Relaxed structures: PtPdS4

The amount of I in PtPdS4 was varied, by putting it in place of one S atom (next to 2 Pd and 1 S) in cells of 48, 24 and 12 atoms. In each cell the atoms and the lattice relaxed.

PtPdS4 (P21/c), relaxed in r2SCAN+rVV10 (our DFT code):
{"group": "P2_1/c", "cell": {"a": 7.791, "b": 5.45, "c": 5.538, "beta": 93.46}, "sites": [["Pd", "2a", 0, 0, 0], ["Pt", "2d", 0.5, 0, 0.5], ["S", "4e", 0.0806, 0.6043, 0.1173], ["S", "4e", 0.419, 0.1077, 0.1064]]}

PtPdS4 (P21/c), relaxed in rVV10 (our DFT code):
{"group": "P2_1/c", "cell": {"a": 7.824, "b": 5.549, "c": 5.633, "beta": 92.38}, "sites": [["Pd", "2a", 0, 0, 0], ["Pt", "2d", 0.5, 0, 0.5], ["S", "4e", 0.0816, 0.6042, 0.1146], ["S", "4e", 0.4175, 0.1076, 0.1082]]}

PtPdS4 (P21/c), relaxed in LDA (VASP):
{"group": "P2_1/c", "cell": {"a": 7.463, "b": 5.416, "c": 5.494, "beta": 91.67}, "sites": [["Pd", "2a", 0, 0, 0], ["Pt", "2d", 0.5, 0, 0.5], ["S", "4e", 0.0824, 0.6066, 0.1152], ["S", "4e", 0.4153, 0.108, 0.1099]]}

PtPdS4 (P21/c), relaxed in rev-vdW-DF2 (CP2K):
{"group": "P2_1/c", "cell": {"a": 7.6, "b": 5.486, "c": 5.58, "beta": 92.41}, "sites": [["Pd", "2a", 0, 0, 0], ["Pt", "2d", 0.5, 0, 0.5], ["S", "4e", 0.0863, 0.6025, 0.1139], ["S", "4e", 0.4128, 0.1061, 0.1073]]}

I substituting for S (next to 2 Pd and 1 S) in PtPdS4 (P21/c), 3.12% I, spin-polarized, relaxed in r2SCAN+rVV10 (our DFT code):
48
Lattice="7.8076 5.4293 5.3775 -7.8426 5.4742 -5.3676 -0.2589 0.0092 11.0998" pbc="T T T"
S -4.488 7.556 -2.15
S -1.049 2.057 -0.676
S -3.334 4.829 -0.588
Pt -3.985 8.141 0.021
Pd -0.004 5.576 0.061
S -4.629 6.005 0.637
S 0.573 8.829 0.704
S -0.731 0.632 2.241
S -3.401 3.279 2.167
S -0.666 6.073 2.238
Pt -4.022 5.423 2.787
Pd -0.079 8.24 2.86
Pd -0.08 2.766 2.955
S 3.229 7.523 3.221
S -4.643 7.564 3.428
S 0.511 10.405 3.463
S 0.522 4.942 3.554
S 4.465 4.812 4.789
S -3.416 4.827 4.936
S -0.833 2.191 5.031
S -0.752 7.682 5.006
Pd 7.637 5.46 5.422
Pt 3.828 8.108 5.382
Pd -0.142 0.042 5.614
Pt -3.984 8.154 5.574
Pd -0.221 5.512 5.653
S 3.163 5.975 6.011
S -4.66 6.016 6.178
S 0.365 3.343 6.3
S 0.488 8.805 6.263
S 4.44 3.27 7.538
S -0.905 0.557 7.725
S -3.534 3.278 7.729
S -0.895 6.111 7.779
Pt 3.791 5.405 8.162
Pt -4.127 5.423 8.343
Pd -0.478 2.737 8.377
Pd -0.22 8.247 8.406
S 3.128 7.538 8.784
S 0.257 4.888 9.017
S 0.319 10.424 9.041
S 4.441 4.842 10.309
S -0.925 7.701 10.554
Pt 3.733 8.127 10.936
S 3.136 5.989 11.549
I 0.839 3.34 11.841
S 4.411 3.28 13.124
Pt 3.686 5.409 13.716

I substituting for S (next to 2 Pd and 1 S) in PtPdS4 (P21/c), 3.12% I, spin-polarized, relaxed in rVV10 (our DFT code):
48
Lattice="7.9075 5.5522 5.5621 -7.9125 5.5532 -5.5506 -0.1335 0.0106 11.2928" pbc="T T T"
S -4.532 7.688 -2.213
S -1.089 2.089 -0.7
S -3.333 4.908 -0.634
Pd -0.001 5.688 0.047
Pt -3.99 8.279 -0.007
S -4.641 6.103 0.627
S 0.623 8.995 0.691
S -3.37 3.325 2.173
S -0.715 0.647 2.273
S -0.645 6.194 2.272
Pt -3.992 5.511 2.808
Pd -0.016 8.395 2.892
Pd -0.045 2.817 2.995
S 3.273 7.672 3.345
S -4.605 7.693 3.466
S 0.596 10.601 3.492
S 0.581 5.035 3.586
S 4.549 4.906 4.93
S -3.349 4.9 4.989
S -0.769 2.231 5.121
S -0.672 7.828 5.088
Pt 3.92 8.267 5.538
Pd 7.738 5.59 5.59
Pt -3.898 8.294 5.643
Pd -0.055 0.044 5.695
Pd -0.13 5.616 5.736
S 3.235 6.095 6.185
S -4.6 6.119 6.26
S 0.617 8.965 6.341
S 0.465 3.405 6.389
S 4.555 3.339 7.723
S -3.448 3.327 7.829
S -0.814 0.562 7.852
S -0.786 6.228 7.909
Pt 3.903 5.515 8.366
Pd -0.381 2.785 8.511
Pt -4.043 5.513 8.46
Pd -0.072 8.4 8.535
S 3.237 7.689 9.005
S 0.381 4.973 9.157
S 0.477 10.621 9.175
S 4.603 4.946 10.543
S -0.787 7.858 10.726
Pt 3.878 8.289 11.189
S 3.279 6.111 11.817
I 0.991 3.409 12.022
S 4.596 3.351 13.413
Pt 3.862 5.52 14.017

I substituting for S (next to 2 Pd and 1 S) in PtPdS4 (P21/c), 6.25% I, spin-polarized, relaxed in r2SCAN+rVV10 (our DFT code):
24
Lattice="-0.1695 5.4538 5.5718 -0.0988 -5.4378 5.552 8.0583 -0.0596 5.3567" pbc="T T T"
S 0.377 -0.518 3.519
S 4.704 -0.693 4.681
Pd 7.786 0.017 5.499
S 3.439 0.497 5.918
I 1.05 -2.057 6.401
S 0.296 3.404 6.38
S 4.674 -2.23 7.461
S 4.61 3.21 7.49
S 7.235 0.645 7.679
Pt 4.008 -0.093 8.084
Pd 7.708 -2.731 8.26
Pd 7.952 2.753 8.394
S 3.407 -3.408 8.702
S 3.304 2.031 8.7
S 0.312 -0.427 9.201
S 4.584 -0.658 10.25
S 6.894 -3.361 10.325
S 7.151 2.187 10.466
Pt 4.011 -2.824 10.857
Pt 3.905 2.619 10.864
Pd 7.905 0.083 11.037
S 3.269 0.471 11.484
S 7.151 0.53 13.182
Pt 3.866 -0.089 13.644

I substituting for S (next to 2 Pd and 1 S) in PtPdS4 (P21/c), 6.25% I, spin-polarized, relaxed in rVV10 (our DFT code):
24
Lattice="-0.1178 5.5555 5.6707 -0.0614 -5.5376 5.6494 8.1182 -0.0492 5.5172" pbc="T T T"
Pd -0.061 2.869 3.096
S 0.42 -0.524 3.574
S 4.753 -0.704 4.793
Pd 7.864 0.039 5.66
S 3.469 0.506 6.062
I 1.119 -2.088 6.5
S 0.387 3.475 6.49
S 4.745 -2.273 7.627
S 4.683 3.273 7.653
S 7.317 0.676 7.885
Pt 4.073 -0.094 8.261
Pd 7.793 -2.768 8.472
S 3.445 -3.469 8.891
S 3.363 2.07 8.892
S 0.412 -0.427 9.352
S 4.679 -0.67 10.462
S 6.967 -3.415 10.571
S 7.265 2.254 10.73
Pt 4.093 -2.877 11.08
Pt 4 2.668 11.09
Pd 8.018 0.107 11.296
S 3.345 0.481 11.723
S 7.273 0.556 13.487
Pt 3.963 -0.089 13.917

I substituting for S (next to 2 Pd and 1 S) in PtPdS4 (P21/c), 12.5% I, relaxed in r2SCAN+rVV10 (our DFT code):
12
Lattice="0.1428 5.4471 0.0624 0.312 0.0534 5.5809 8.246 0.22 0.5295" pbc="T T T"
Pd 8.002 0.331 0.525
I 1.352 3.385 0.699
S 3.691 0.64 0.916
S 5.119 3.379 2.425
S 7.554 0.889 2.734
Pt 4.573 5.532 3.089
Pd 8.206 3.004 3.429
S 0.678 4.953 3.496
S 3.893 2.238 3.711
S 5.308 4.975 5.21
S 7.337 2.41 5.493
Pt 4.738 2.806 5.841

I substituting for S (next to 2 Pd and 1 S) in PtPdS4 (P21/c), 12.5% I, relaxed in rVV10 (our DFT code):
12
Lattice="0.127 5.545 0.0586 0.3328 0.048 5.6771 8.3425 0.1967 0.5639" pbc="T T T"
I 1.362 3.45 0.693
S 3.715 0.63 0.954
S 5.17 3.418 2.485
S 7.657 0.875 2.802
Pt 4.602 5.608 3.159
Pd 8.32 3.028 3.508
S 0.704 5.045 3.538
S 3.92 2.253 3.792
S 5.364 5.043 5.315
S 7.45 2.428 5.609
Pt 4.782 2.835 5.961
Pd 8.445 0.37 6.225

I substituting for S (next to 2 Pd and 1 S) in PtPdS4 (P21/c), 12.5% I, relaxed in LDA (VASP):
12
Lattice="0.1302 5.4198 0.0519 0.2977 0.0427 5.5323 7.9179 0.2074 0.5218" pbc="T T T"
Pt 4.282 2.759 0.312
I 1.294 3.365 0.64
S 3.534 0.659 0.981
S 4.987 3.391 2.459
S 7.193 0.833 2.629
Pt 4.456 5.536 3.114
Pd 7.785 2.951 3.294
S 0.606 4.861 3.394
S 3.748 2.243 3.73
S 5.146 4.967 5.233
S 7.05 2.361 5.391
Pd 7.912 0.302 5.981

I substituting for S (next to 2 Pd and 1 S) in PtPdS4 (P21/c), 12.5% I, relaxed in rev-vdW-DF2 (CP2K):
12
Lattice="0.0925 5.4888 0.0527 0.2776 0.0415 5.6248 8.1433 0.1477 0.4888" pbc="T T T"
I 1.38 3.383 0.677
S 3.632 0.607 0.922
S 5.096 3.379 2.447
S 7.354 0.778 2.687
Pt 4.514 5.555 3.103
Pd 7.975 2.942 3.364
S 0.58 4.973 3.482
S 3.805 2.229 3.72
S 5.241 4.992 5.258
S 7.166 2.36 5.488
Pt 4.659 2.792 5.88
Pd 8.1 0.267 6.084
